YPt2Zn3 (P6/mmm)

This crystal was modelled from CePd2Zn3 (P6/mmm) by replacing Pd by Pt, then replacing Ce by Y.

Method
PBEsol: plane-wave DFT (VASP), gave the structure
PET-OMat-S: machine-learned potential, relaxed for itself
r2SCAN: meta-GGA DFT (VASP), relaxed for itself

Computing times, on virtual CPUs of a shared Intel Xeon server
Method | k-points | One run
PBEsol (VASP) | 8×8×8 | 1.9 min on 1 CPU
r2SCAN (VASP) | 8×8×8 | 57 s on 16 CPUs
rMS-RPBEl (VASP) | 8×8×8 | 4.4 min on 2 CPUs
PET-OMat-S | n/a | under 1 s on 1 CPU
One run is the wall time to compute the 6-atom cell from scratch, at fixed geometry with those k-points, plus any analysis of its bands, orbitals and charges, which differs between methods.

In a related crystal, the density of states at E_F still moved on a denser k-mesh. The density of states is a broadened average over interpolated bands, and can be 20% or more from the value at the Fermi level itself.

Structure
The crystal is hexagonal (P6/mmm). Its primitive cell in extended XYZ format, in Å:
6
Lattice="-2.6121 -4.5242 0 5.2241 0 0 0 0 4.2439" pbc="T T T"
Zn -1.306 -2.262 2.122
Zn 1.306 -2.262 2.122
Zn 2.612 0 2.122
Pt 2.612 -1.508 0
Pt 0 -3.016 0
Y 0 0 0

Properties
Method | Formation energy (eV/atom) | Volume per atom (Å³) | Bulk modulus (GPa) | Density of states at E_F (states/eV per atom)
PBEsol | −0.735 | 16.72 | n/a | 0.45
PET-OMat-S | −0.742 | 17.48 | 118 | n/a
r2SCAN | −0.809 | 17.06 | n/a | 0.44

It has no band gap in PBEsol.

Stability
At 0 K, PET-OMat-S finds no imaginary vibration in a supercell of 48 atoms.